Orthorhombic Ti2Nb3Mo3 from first principles

This crystal was derived from Ti2W3Mo3 (Pmm2; itself made from Mo by substitution) by replacing W by Nb.

We optimised the atoms and lattice with plane-wave r2SCAN in VASP, keeping the symmetry. For comparison we relaxed it with the machine-learned potential PET-OMAD-S.

Computing times, on virtual CPUs of a shared server
Method | k-points | One run
r2SCAN (VASP) | 8×8×6 | not given
r2SCAN (GPAW) | 8×8×6 | 10 min on 8 CPUs
LAK (VASP) | 8×8×6 | not given
PET-OMAD-S | n/a | under 1 s on 1 CPU
One run is the wall time to compute the 8-atom cell from scratch, at fixed geometry with those k-points, plus any analysis of its bands, orbitals and charges, which differs between methods.

The density of states is a broadened average over interpolated bands, and can be 20% or more from the value at the Fermi level itself.

Formation energy (eV/atom): r2SCAN gives −0.048, PET-OMAD-S gives −0.058
Volume per atom (Å³): r2SCAN gives 16.64, PET-OMAD-S gives 16.18
Bulk modulus (GPa): PET-OMAD-S gives 168
Density of states at E_F (states/eV per atom): r2SCAN gives 1.18

It has no band gap in r2SCAN, and the states at the Fermi level are mainly Ti d, Nb d and Mo d.

At 0 K, PET-OMAD-S finds no imaginary vibration in a supercell of 64 atoms.

data_Ti2Nb3Mo3
_symmetry_space_group_name_H-M 'Pmm2'
_symmetry_Int_Tables_number 25
_cell_length_a 4.441
_cell_length_b 4.647
_cell_length_c 6.45
_cell_angle_alpha 90
_cell_angle_beta 90
_cell_angle_gamma 90
loop_
_atom_site_label
_atom_site_fract_x
_atom_site_fract_y
_atom_site_fract_z
Ti1 0 0 0.4982
Ti2 0 0.5 0.7596
Mo1 0.5 0.5 0.9999
Mo2 0.5 0 0.2483
Mo3 0.5 0 0.7536
Nb1 0 0 0.0005
Nb2 0 0.5 0.2402
Nb3 0.5 0.5 0.4997